Relaxed structures: RuNi5Al6

Films of RuNi5Al6 with (010) faces were cut to different thicknesses. Each has the bulk's composition, and bare surfaces. Indices refer to the conventional cell of the ordered crystal (Cmmm). On the cubic axes of the simpler crystal in which Ni and Ru aren't told apart, (010) is of the type {110}. The in-plane lattice was held at the bulk's, and all atoms relaxed.

The (010) surface of RuNi5Al6 (Cmmm), 6.1 Å film, relaxed in r2SCAN (VASP):
12
Lattice="5.7456 0 0 0 4.0827 0 0 0 17.1417" pbc="T T F"
Al 1.418 2.041 6.443
Al 4.328 2.041 6.443
Ni 0 0 6.629
Ni 2.873 0 6.613
Al 1.416 0 8.571
Al 4.33 0 8.571
Ni 0 2.041 8.571
Ru 2.873 2.041 8.571
Ni 0 0 10.513
Ni 2.873 0 10.528
Al 1.418 2.041 10.699
Al 4.328 2.041 10.699

The (010) surface of RuNi5Al6 (Cmmm), 6.1 Å film, relaxed in PBEsol (VASP):
12
Lattice="5.7427 0 0 0 4.0835 0 0 0 17.1417" pbc="T T F"
Al 1.419 2.042 6.44
Al 4.324 2.042 6.44
Ni 0 0 6.628
Ni 2.871 0 6.622
Al 1.413 0 8.571
Al 4.33 0 8.571
Ni 0 2.042 8.571
Ru 2.871 2.042 8.571
Ni 0 0 10.514
Ni 2.871 0 10.519
Al 1.419 2.042 10.702
Al 4.324 2.042 10.702

The (010) surface of RuNi5Al6 (Cmmm), 12.3 Å film, relaxed in r2SCAN (VASP):
24
Lattice="5.7456 0 0 0 4.0827 0 0 0 23.2835" pbc="T T F"
Al 1.431 2.041 6.434
Al 4.315 2.041 6.434
Ni 0 0 6.62
Ni 2.873 0 6.63
Al 1.409 0 8.572
Al 4.336 0 8.572
Ni 0 2.041 8.576
Ru 2.873 2.041 8.6
Ni 0 0 10.636
Ni 2.873 0 10.626
Al 1.421 2.041 10.64
Al 4.325 2.041 10.64
Al 1.421 0 12.643
Al 4.325 0 12.643
Ni 0 2.041 12.647
Ni 2.873 2.041 12.658
Ni 0 0 14.707
Ru 2.873 0 14.683
Al 1.409 2.041 14.712
Al 4.336 2.041 14.712
Ni 0 2.041 16.664
Ni 2.873 2.041 16.653
Al 1.431 0 16.849
Al 4.315 0 16.849

The (010) surface of RuNi5Al6 (Cmmm), 12.3 Å film, relaxed in PBEsol (VASP):
24
Lattice="5.7427 0 0 0 4.0835 0 0 0 23.2835" pbc="T T F"
Al 1.432 2.042 6.428
Al 4.311 2.042 6.428
Ni 0 0 6.621
Ni 2.871 0 6.638
Al 1.408 0 8.575
Al 4.335 0 8.575
Ni 0 2.042 8.571
Ru 2.871 2.042 8.597
Ni 0 0 10.643
Ni 2.871 0 10.621
Al 1.423 2.042 10.638
Al 4.32 2.042 10.638
Al 1.423 0 12.645
Al 4.32 0 12.645
Ni 0 2.042 12.64
Ni 2.871 2.042 12.662
Ni 0 0 14.712
Ru 2.871 0 14.687
Al 1.408 2.042 14.708
Al 4.335 2.042 14.708
Ni 2.871 2.042 16.645
Ni 0 2.042 16.662
Al 1.432 0 16.856
Al 4.311 0 16.856

The (010) surface of RuNi5Al6 (Cmmm), 18.4 Å film, relaxed in r2SCAN (VASP):
36
Lattice="5.7456 0 0 0 4.0827 0 0 0 29.4253" pbc="T T F"
Al 1.432 2.041 6.428
Al 4.314 2.041 6.428
Ni 0 0 6.611
Ni 2.873 0 6.624
Al 1.409 0 8.562
Al 4.336 0 8.562
Ni 0 2.041 8.581
Ru 2.873 2.041 8.604
Ni 0 0 10.625
Ni 2.873 0 10.627
Al 1.424 2.041 10.642
Al 4.322 2.041 10.642
Al 1.42 0 12.643
Al 4.326 0 12.643
Ni 0 2.041 12.636
Ni 2.873 2.041 12.666
Ni 0 0 14.713
Ru 2.873 0 14.713
Al 1.399 2.041 14.713
Al 4.346 2.041 14.713
Al 1.42 0 16.783
Al 4.326 0 16.783
Ni 0 2.041 16.79
Ni 2.873 2.041 16.759
Ni 0 0 18.801
Ni 2.873 0 18.799
Al 1.424 2.041 18.783
Al 4.322 2.041 18.783
Ni 0 2.041 20.844
Ru 2.873 2.041 20.822
Al 1.409 0 20.863
Al 4.336 0 20.863
Ni 0 0 22.814
Ni 2.873 0 22.801
Al 1.432 2.041 22.997
Al 4.314 2.041 22.997

The (010) surface of RuNi5Al6 (Cmmm), 18.4 Å film, relaxed in PBEsol (VASP):
36
Lattice="5.7427 0 0 0 4.0835 0 0 0 29.4253" pbc="T T F"
Al 1.432 2.042 6.424
Al 4.311 2.042 6.424
Ni 0 0 6.613
Ni 2.871 0 6.633
Al 1.408 0 8.567
Al 4.335 0 8.567
Ni 0 2.042 8.581
Ru 2.871 2.042 8.599
Ni 0 0 10.632
Ni 2.871 0 10.621
Al 1.426 2.042 10.641
Al 4.316 2.042 10.641
Al 1.423 0 12.643
Al 4.32 0 12.643
Ni 0 2.042 12.634
Ni 2.871 2.042 12.671
Ni 0 0 14.713
Ru 2.871 0 14.713
Al 1.4 2.042 14.713
Al 4.343 2.042 14.713
Al 1.423 0 16.782
Al 4.32 0 16.782
Ni 0 2.042 16.791
Ni 2.871 2.042 16.754
Ni 0 0 18.793
Ni 2.871 0 18.804
Al 1.426 2.042 18.785
Al 4.316 2.042 18.785
Ni 0 2.042 20.844
Ru 2.871 2.042 20.827
Al 1.408 0 20.858
Al 4.335 0 20.858
Ni 0 0 22.812
Ni 2.871 0 22.792
Al 1.432 2.042 23.001
Al 4.311 2.042 23.001
